Relaxed structures: In4Al4P4Sb3As

Biaxial strain was applied to In4Al4P4Sb3As in the (0001) plane. Positive strain is tensile. The atoms and the rest of the lattice relaxed, so that the only stress is the imposed one.

In4Al4P4Sb3As (R3m), -1% biaxial strain in the (0001) plane, relaxed in PBE:
{"group": "R3m", "cell": {"a": 8.451, "c": 20.905}, "sites": [["Al", "3a", 0, 0, 0.4924], ["Al", "9b", 0.014, 0.507, 0.4942], ["As", "3a", 0, 0, 0.8708], ["In", "3a", 0, 0, 0.0033], ["In", "9b", 0.167, 0.3341, 0.3393], ["P", "3a", 0, 0, 0.3795], ["P", "9b", 0.0006, 0.5003, 0.3803], ["Sb", "9b", 0.0011, 0.5005, 0.8709]]}

In4Al4P4Sb3As (R3m), -0.5% biaxial strain in the (0001) plane, relaxed in PBE:
{"group": "R3m", "cell": {"a": 8.493, "c": 20.849}, "sites": [["Al", "3a", 0, 0, 0.4926], ["Al", "9b", 0.0139, 0.507, 0.4943], ["As", "3a", 0, 0, 0.8706], ["In", "3a", 0, 0, 0.0036], ["In", "9b", 0.167, 0.334, 0.3395], ["P", "3a", 0, 0, 0.3794], ["P", "9b", 0.0007, 0.5003, 0.3801], ["Sb", "9b", 0.0011, 0.5005, 0.8707]]}

In4Al4P4Sb3As (R3m), +0.5% biaxial strain in the (0001) plane, relaxed in PBE:
{"group": "R3m", "cell": {"a": 8.579, "c": 20.741}, "sites": [["Al", "3a", 0, 0, 0.4931], ["Al", "9b", 0.0138, 0.5069, 0.4946], ["As", "3a", 0, 0, 0.8703], ["In", "3a", 0, 0, 0.004], ["In", "9b", 0.1669, 0.3339, 0.3399], ["P", "3a", 0, 0, 0.3791], ["P", "9b", 0.0009, 0.5005, 0.3798], ["Sb", "9b", 0.001, 0.5005, 0.8702]]}

In4Al4P4Sb3As (R3m), +1% biaxial strain in the (0001) plane, relaxed in PBE:
{"group": "R3m", "cell": {"a": 8.621, "c": 20.688}, "sites": [["Al", "3a", 0, 0, 0.4933], ["Al", "9b", 0.0138, 0.5069, 0.4947], ["As", "3a", 0, 0, 0.8701], ["In", "3a", 0, 0, 0.0042], ["In", "9b", 0.1669, 0.3338, 0.3401], ["P", "3a", 0, 0, 0.379], ["P", "9b", 0.001, 0.5005, 0.3797], ["Sb", "9b", 0.001, 0.5005, 0.87]]}

In4Al4P4Sb3As (R3m), +1% biaxial strain in the (0001) plane, other dimensions held, relaxed in PBE:
{"group": "R3m", "cell": {"a": 8.621, "c": 20.794}, "sites": [["Al", "3a", 0, 0, 0.4931], ["Al", "9b", 0.0137, 0.5068, 0.4946], ["As", "3a", 0, 0, 0.8702], ["In", "3a", 0, 0, 0.0041], ["In", "9b", 0.1669, 0.3338, 0.3399], ["P", "3a", 0, 0, 0.3792], ["P", "9b", 0.001, 0.5005, 0.3798], ["Sb", "9b", 0.0009, 0.5005, 0.8701]]}
